Relaxed structures: SnMgO2

In SnMgO2, every Sn atom was replaced by Ge or Cd. Each began in the structure of SnMgO2, and the atoms and the lattice relaxed within its symmetry.

CdMgO2 (R-3m), relaxed in PBEsol:
{"group": "R-3m", "cell": {"a": 3.14, "c": 15.669}, "sites": [["Cd", "3b", 0, 0, 0.5], ["Mg", "3a", 0, 0, 0], ["O", "6c", 0, 0, 0.2604]]}

GeMgO2 (P21/m), held on the lattice of SnMgO2, relaxed in PBEsol:
{"group": "P2_1/m", "cell": {"a": 4.991, "b": 3.518, "c": 7.473, "beta": 103.32}, "sites": [["Ge", "2e", 0.0258, 0.25, 0.8142], ["Mg", "2e", 0.4677, 0.25, 0.341], ["O", "2e", 0.1329, 0.25, 0.1151], ["O", "2e", 0.31, 0.75, 0.3873]]}
